Relaxed structures: V5Cr3

Films of V5Cr3 with (110) faces were cut to different thicknesses. Each has the bulk's composition, and bare surfaces. The in-plane lattice was held at the bulk's, and all atoms relaxed.

The (110) surface of V5Cr3 (P4/mmm), 4.1 Å film, relaxed in r2SCAN:
16
Lattice="11.7274 0 0 0 4.1192 0 0 0 15.0456" pbc="T T F"
Cr 1.468 0 6.61
V 4.473 0 6.62
V 7.254 0 6.62
Cr 10.26 0 6.61
V 0 2.06 6.617
V 2.812 2.06 6.577
Cr 5.864 2.06 6.605
V 8.916 2.06 6.577
V 0 0 8.428
Cr 5.864 0 8.44
Cr 1.468 2.06 8.436
V 4.473 2.06 8.425
V 7.254 2.06 8.425
Cr 10.26 2.06 8.436
V 2.812 0 8.469
V 8.916 0 8.469

The (110) surface of V5Cr3 (P4/mmm), 4.1 Å film, relaxed in PBEsol:
16
Lattice="11.6347 0 0 0 4.0912 0 0 0 15.0456" pbc="T T F"
Cr 1.454 0 6.626
V 4.416 0 6.6
V 7.218 0 6.6
Cr 10.181 0 6.626
V 0 2.046 6.609
V 2.823 2.046 6.569
Cr 5.817 2.046 6.629
V 8.812 2.046 6.569
V 0 0 8.436
Cr 5.817 0 8.416
Cr 1.454 2.046 8.419
V 4.416 2.046 8.446
V 7.218 2.046 8.446
Cr 10.181 2.046 8.419
V 2.823 0 8.477
V 8.812 0 8.477

The (110) surface of V5Cr3 (P4/mmm), 6.1 Å film, relaxed in r2SCAN:
24
Lattice="11.7274 0 0 0 4.1192 0 0 0 17.0912" pbc="T T F"
V 4.477 0 6.538
V 7.25 0 6.538
V 2.811 2.06 6.513
V 8.917 2.06 6.513
Cr 1.469 0 6.553
Cr 10.258 0 6.553
V 0 2.06 6.562
Cr 5.864 2.06 6.564
V 0 0 8.546
V 2.869 0 8.546
Cr 5.864 0 8.546
V 8.859 0 8.546
Cr 1.472 2.06 8.546
V 4.43 2.06 8.546
V 7.297 2.06 8.546
Cr 10.255 2.06 8.546
Cr 1.469 0 10.538
Cr 10.258 0 10.538
V 0 2.06 10.529
Cr 5.864 2.06 10.527
V 4.477 0 10.553
V 7.25 0 10.553
V 2.811 2.06 10.578
V 8.917 2.06 10.578

The (110) surface of V5Cr3 (P4/mmm), 6.1 Å film, relaxed in PBEsol:
24
Lattice="11.6347 0 0 0 4.0912 0 0 0 17.0912" pbc="T T F"
V 4.43 0 6.542
V 7.205 0 6.542
V 2.804 2.046 6.521
V 8.831 2.046 6.521
Cr 1.458 0 6.573
Cr 10.177 0 6.573
V 0 2.046 6.563
Cr 5.817 2.046 6.579
V 0 0 8.546
V 2.857 0 8.546
Cr 5.817 0 8.546
V 8.778 0 8.546
Cr 1.461 2.046 8.546
V 4.39 2.046 8.546
V 7.244 2.046 8.546
Cr 10.174 2.046 8.546
Cr 1.458 0 10.518
V 4.43 0 10.55
V 7.205 0 10.55
Cr 10.177 0 10.518
V 0 2.046 10.528
Cr 5.817 2.046 10.512
V 2.804 2.046 10.57
V 8.831 2.046 10.57

The (110) surface of V5Cr3 (P4/mmm), 8.2 Å film, relaxed in r2SCAN:
32
Lattice="11.7274 0 0 0 4.1192 0 0 0 19.1368" pbc="T T F"
Cr 1.458 0 6.571
V 4.478 0 6.583
V 7.25 0 6.583
Cr 10.269 0 6.571
V 0 2.06 6.592
V 2.802 2.06 6.557
Cr 5.864 2.06 6.575
V 8.926 2.06 6.557
V 0 0 8.538
V 2.866 0 8.526
Cr 5.864 0 8.532
V 8.862 0 8.526
Cr 1.466 2.06 8.53
V 4.433 2.06 8.523
V 7.295 2.06 8.523
Cr 10.262 2.06 8.53
Cr 1.466 0 10.607
V 4.433 0 10.613
V 7.295 0 10.613
Cr 10.262 0 10.607
V 0 2.06 10.599
V 2.866 2.06 10.611
Cr 5.864 2.06 10.605
V 8.862 2.06 10.611
V 0 0 12.544
V 2.802 0 12.58
Cr 5.864 0 12.562
V 8.926 0 12.58
Cr 1.458 2.06 12.566
V 4.478 2.06 12.554
V 7.25 2.06 12.554
Cr 10.269 2.06 12.566

The (110) surface of V5Cr3 (P4/mmm), 8.2 Å film, relaxed in PBEsol:
32
Lattice="11.6347 0 0 0 4.0912 0 0 0 19.1368" pbc="T T F"
Cr 1.449 0 6.598
V 4.431 0 6.582
V 7.204 0 6.582
Cr 10.186 0 6.598
V 0 2.046 6.6
V 2.799 2.046 6.562
Cr 5.817 2.046 6.598
V 8.836 2.046 6.562
V 0 0 8.546
V 2.855 0 8.533
Cr 5.817 0 8.535
V 8.78 0 8.533
Cr 1.456 2.046 8.535
V 4.392 2.046 8.532
V 7.243 2.046 8.532
Cr 10.179 2.046 8.535
Cr 1.456 0 10.602
V 4.392 0 10.605
V 7.243 0 10.605
Cr 10.179 0 10.602
V 0 2.046 10.591
V 2.855 2.046 10.604
Cr 5.817 2.046 10.602
V 8.78 2.046 10.604
V 0 0 12.537
Cr 5.817 0 12.539
Cr 1.449 2.046 12.539
Cr 10.186 2.046 12.539
V 2.799 0 12.575
V 8.836 0 12.575
V 4.431 2.046 12.555
V 7.204 2.046 12.555

The (110) surface of V5Cr3 (P4/mmm), 10.2 Å film, relaxed in r2SCAN:
40
Lattice="11.7274 0 0 0 4.1192 0 0 0 21.1824" pbc="T T F"
V 2.8 2.06 6.538
V 8.928 2.06 6.538
Cr 1.462 0 6.554
V 4.478 0 6.559
V 7.249 0 6.559
Cr 10.265 0 6.554
V 0 2.06 6.581
Cr 5.864 2.06 6.552
V 2.864 0 8.534
Cr 5.864 0 8.521
V 8.863 0 8.534
Cr 1.465 2.06 8.528
V 4.437 2.06 8.532
V 7.291 2.06 8.532
Cr 10.263 2.06 8.528
V 0 0 8.552
Cr 1.47 0 10.591
V 4.447 0 10.591
V 7.28 0 10.591
Cr 10.257 0 10.591
V 0 2.06 10.591
V 2.854 2.06 10.591
Cr 5.864 2.06 10.591
V 8.874 2.06 10.591
V 0 0 12.631
V 2.864 0 12.648
V 8.863 0 12.648
Cr 5.864 0 12.662
Cr 1.465 2.06 12.654
V 4.437 2.06 12.651
V 7.291 2.06 12.651
Cr 10.263 2.06 12.654
Cr 1.462 0 14.629
V 4.478 0 14.624
V 7.249 0 14.624
Cr 10.265 0 14.629
V 0 2.06 14.601
V 2.8 2.06 14.644
Cr 5.864 2.06 14.63
V 8.928 2.06 14.644

The (110) surface of V5Cr3 (P4/mmm), 10.2 Å film, relaxed in PBEsol:
40
Lattice="11.6347 0 0 0 4.0912 0 0 0 21.1824" pbc="T T F"
V 2.792 2.046 6.546
V 8.843 2.046 6.546
Cr 1.452 0 6.585
V 4.434 0 6.564
V 7.201 0 6.564
Cr 10.182 0 6.585
V 0 2.046 6.59
Cr 5.817 2.046 6.578
V 2.854 0 8.543
Cr 5.817 0 8.534
V 8.781 0 8.543
Cr 1.454 2.046 8.541
V 4.395 2.046 8.54
V 7.24 2.046 8.54
Cr 10.181 2.046 8.541
V 0 0 8.562
Cr 1.458 0 10.591
V 4.406 0 10.591
V 7.229 0 10.591
Cr 10.177 0 10.591
V 0 2.046 10.591
V 2.843 2.046 10.591
Cr 5.817 2.046 10.591
V 8.792 2.046 10.591
V 0 0 12.621
V 2.854 0 12.639
Cr 5.817 0 12.648
V 8.781 0 12.639
Cr 1.454 2.046 12.641
V 4.395 2.046 12.642
V 7.24 2.046 12.642
Cr 10.181 2.046 12.641
Cr 1.452 0 14.598
V 4.434 0 14.619
V 7.201 0 14.619
Cr 10.182 0 14.598
V 0 2.046 14.593
V 2.792 2.046 14.637
Cr 5.817 2.046 14.604
V 8.843 2.046 14.637
